Relaxed structures from a DFT study of Sb on Zr's site in ZrO2 (P42/nmc)

They can include metastable forms and reference structures, such as a clean host or a free molecule. Learned potentials proposed many of the starting structures, and made any amorphous part.

A periodic cell (O40SbZr19, charge +1), relaxed in DD-RSH-CAM:
60
Lattice="3.6008 7.2017 -5.2272 3.6008 7.2017 5.2272 7.2017 -3.6008 -5.2272" pbc="T T T"
O 9.941 2.817 -8.111
O 8.073 4.482 -7.543
Zr 9.906 4.476 -6.554
Zr 6.294 4.501 -6.502
O 6.219 2.697 -5.493
O 9.984 2.705 -5.493
O 9.979 6.242 -5.458
O 6.294 6.313 -5.545
O 13.468 9.935 -5.503
O 8.071 0.927 -4.964
O 4.442 4.523 -4.967
O 8.133 4.474 -4.965
O 8.125 8.073 -4.878
O 11.734 8.094 -4.915
Zr 8.144 -0.853 -3.912
Zr 8.103 2.701 -3.884
Zr 4.499 2.769 -3.898
Zr 4.519 6.3 -3.937
Zr 8.062 6.253 -3.911
Zr 11.652 6.331 -3.863
Zr 8.086 9.905 -3.937
Zr 11.704 9.902 -3.92
O 6.292 5.979 -3.012
O 6.313 10.225 -3.011
O 6.361 -1.049 -2.851
O 2.685 2.636 -2.932
O 9.909 2.607 -2.901
O 6.296 2.795 -2.902
O 9.846 6.455 -2.851
O 9.866 9.788 -2.882
O 4.57 0.863 -2.281
O 8.028 0.945 -2.322
O 4.433 4.434 -2.342
O 8.181 4.458 -2.323
O 11.735 8.124 -2.316
O 8.173 11.77 -2.343
O 4.758 8.096 -2.215
O 7.848 8.106 -2.214
Zr 2.702 0.901 -1.367
Zr 6.305 4.446 -1.388
Zr 6.302 11.759 -1.386
Zr 2.711 4.501 -1.275
Zr 9.904 8.127 -1.326
Zr 6.314 0.863 -1.21
Zr 9.894 4.54 -1.209
Sb 6.303 8.101 -1.003
O 6.294 6.285 -0.378
O 6.306 9.918 -0.378
O 2.709 2.69 -0.317
O 6.337 2.67 -0.276
O 9.827 6.362 -0.23
O 0.877 0.929 0.35
O 4.558 4.48 0.26
O 8.069 4.51 0.313
O 4.682 8.099 0.365
O 7.917 8.105 0.366
Zr 4.505 6.234 1.328
Zr 8.156 6.273 1.365
O 6.319 6.367 2.294
O 4.435 8.139 2.945

A periodic cell (O40SbZr19, net moment 1 μB), relaxed in DD-RSH-CAM:
60
Lattice="3.6008 7.2017 -5.2272 3.6008 7.2017 5.2272 7.2017 -3.6008 -5.2272" pbc="T T T"
O 9.906 2.71 -8.139
O 8.105 4.505 -7.546
Zr 6.306 4.504 -6.538
Zr 9.897 4.495 -6.515
O 6.322 2.713 -5.526
O 9.889 2.684 -5.526
O 6.313 6.296 -5.534
O 9.889 6.312 -5.521
O 13.51 9.9 -5.524
O 8.079 0.899 -4.937
O 4.496 4.491 -4.942
O 8.13 4.499 -4.938
O 8.086 8.107 -4.931
O 11.711 8.098 -4.932
Zr 8.104 -0.903 -3.931
Zr 4.501 2.701 -3.912
Zr 8.104 2.7 -3.92
Zr 4.5 6.289 -3.933
Zr 8.099 6.297 -3.93
Zr 11.691 6.302 -3.909
Zr 8.108 9.913 -3.931
Zr 11.705 9.9 -3.922
O 6.312 -0.912 -2.903
O 2.694 2.675 -2.913
O 6.302 2.731 -2.909
O 9.905 2.668 -2.91
O 6.301 6.204 -2.94
O 9.893 6.313 -2.903
O 9.904 9.89 -2.911
O 6.304 9.996 -2.94
O 4.512 0.907 -2.31
O 8.087 0.92 -2.318
O 4.487 4.477 -2.322
O 8.123 4.479 -2.318
O 4.515 8.1 -2.337
O 8.091 8.102 -2.337
O 11.706 8.096 -2.319
O 8.122 11.723 -2.322
Zr 2.7 0.897 -1.315
Zr 6.302 0.901 -1.303
Zr 2.7 4.495 -1.311
Zr 6.308 4.489 -1.337
Zr 9.908 4.497 -1.303
Sb 6.303 8.098 -1.296
Zr 9.912 8.104 -1.29
Zr 6.302 11.714 -1.336
O 2.697 2.702 -0.306
O 6.301 2.7 -0.298
O 6.304 6.304 -0.282
O 9.92 6.288 -0.295
O 6.303 9.896 -0.283
O 0.919 0.893 0.295
O 4.511 4.507 0.285
O 8.099 4.5 0.296
O 4.427 8.101 0.317
O 8.18 8.101 0.318
Zr 4.506 6.298 1.317
Zr 8.116 6.295 1.314
O 6.313 6.323 2.313
O 4.493 8.093 2.915

A periodic cell (O40SbZr19, charge -1), relaxed in DD-RSH-CAM:
60
Lattice="3.6008 7.2017 -5.2272 3.6008 7.2017 5.2272 7.2017 -3.6008 -5.2272" pbc="T T T"
O 9.883 2.611 -8.142
O 8.139 4.544 -7.546
Zr 6.323 4.524 -6.511
Zr 9.9 4.514 -6.501
O 6.36 2.702 -5.537
O 9.863 2.71 -5.535
O 6.352 6.329 -5.513
O 9.847 6.325 -5.54
O 13.547 9.876 -5.515
O 8.1 8.135 -4.964
O 8.116 0.901 -4.914
O 4.624 4.513 -4.906
O 8.09 4.51 -4.918
O 11.596 8.129 -4.916
Zr 8.095 -0.919 -3.931
Zr 4.475 2.715 -3.907
Zr 8.099 2.707 -3.916
Zr 4.484 6.31 -3.919
Zr 8.116 6.33 -3.933
Zr 11.716 6.327 -3.909
Zr 8.116 9.91 -3.918
Zr 11.703 9.911 -3.916
O 6.299 -0.785 -2.925
O 2.687 2.704 -2.864
O 6.295 2.699 -2.914
O 9.906 2.729 -2.917
O 9.912 6.201 -2.926
O 6.301 6.25 -2.916
O 6.303 9.997 -2.92
O 9.923 10.008 -2.913
O 4.371 8.112 -2.43
O 8.233 8.101 -2.432
O 4.484 0.941 -2.324
O 8.104 0.958 -2.294
O 4.49 4.478 -2.293
O 8.097 4.474 -2.3
O 11.674 8.071 -2.312
O 8.119 11.755 -2.293
Zr 2.704 0.905 -1.301
Zr 6.29 0.926 -1.32
Zr 2.686 4.499 -1.284
Zr 6.301 4.507 -1.329
Zr 9.917 4.488 -1.329
Sb 6.305 8.085 -1.318
Zr 9.909 8.099 -1.279
Zr 6.308 11.713 -1.331
O 2.669 2.69 -0.283
O 6.266 2.745 -0.29
O 9.946 6.289 -0.311
O 6.302 6.188 -0.183
O 6.309 10.053 -0.164
O 0.906 0.887 0.264
O 4.401 4.508 0.319
O 8.198 4.487 0.305
O 4.413 8.117 0.315
O 8.192 8.11 0.312
Zr 4.521 6.31 1.329
Zr 8.101 6.296 1.313
O 6.324 6.308 2.352
O 4.526 8.068 2.907
